Tetragonal CoCu3AgCd3 from first principles

CoCu3AgCd3 was derived from CoNi3AgCd3 (P4mm; itself made from PdCu3 by substitution) by replacing Ni by Au, then replacing Au by Cu.

Method
The geometry is from PBE (VASP, 500 eV cutoff) under symmetry constraints. Single-point runs followed with r2SCAN (VASP). Values from the machine-learned potential PET-OMat-S follow a separate relaxation.

Computing times, on virtual CPUs of a shared server
Method | k-points | One run
PBE (VASP) | 9×9×5 | 3 min on 4 CPUs
r2SCAN (VASP) | 9×9×5 | 6.5 min on 8 CPUs
PET-OMat-S | n/a | under 1 s on 1 CPU
One run is the wall time to compute the 8-atom cell from scratch, at fixed geometry with those k-points, plus any analysis of its bands, orbitals and charges, which differs between methods.

Bulk CoCu3AgCd3 was computed with parallel spins. At its relaxed geometry under PBE, one antiparallel start ends about 35 meV per magnetic atom lower, so the moment, gap and stability given are not the ground state's.

Structure
data_CoCu3AgCd3
_symmetry_space_group_name_H-M 'P4mm'
_symmetry_Int_Tables_number 99
_cell_length_a 4.181
_cell_length_b 4.181
_cell_length_c 7.292
_cell_angle_alpha 90
_cell_angle_beta 90
_cell_angle_gamma 90
loop_
_atom_site_label
_atom_site_fract_x
_atom_site_fract_y
_atom_site_fract_z
Co1 0 0 0.0377
Cu1 0 0.5 0.2526
Cu2 0.5 0.5 0.4635
Ag1 0 0 0.4714
Cd1 0.5 0.5 0.0312
Cd2 0 0.5 0.7455

Stability
At 0 K, PET-OMat-S finds no imaginary vibration in a supercell of 32 atoms. In PBE it is unstable against its elements.

Properties
Formation energy (eV/atom): PBE gives 0.160, PET-OMat-S gives 0.154
Spin moment per atom (μB): PBE gives 0.17, r2SCAN gives 0.23
Volume per atom (Å³): PBE gives 15.93, PET-OMat-S gives 15.71
Bulk modulus (GPa): PET-OMat-S gives 92

It has no band gap in PBE, and the states at the Fermi level are mainly Co d. Local-orbital WC in the program SIESTA has no result, as its relaxation didn't settle in 14 steps.